Relaxed structures: CdS

In CdS, a fraction x of the S atoms was replaced by Se. Every composition used one cell of 8 atoms with 4 of these sites, and the atoms and the lattice relaxed.

Cd4SeS3 (P-43m), relaxed in PBEsol (VASP):
{"group": "P-43m", "cell": {"a": 5.897}, "sites": [["Cd", "4e", 0.2439, 0.2439, 0.2439], ["S", "3d", 0, 0, 0.5], ["Se", "1b", 0.5, 0.5, 0.5]]}

Cd4Se3S (P-43m), relaxed in PBEsol (VASP):
{"group": "P-43m", "cell": {"a": 6.025}, "sites": [["Cd", "4e", 0.2561, 0.2561, 0.2561], ["S", "1b", 0.5, 0.5, 0.5], ["Se", "3d", 0, 0, 0.5]]}
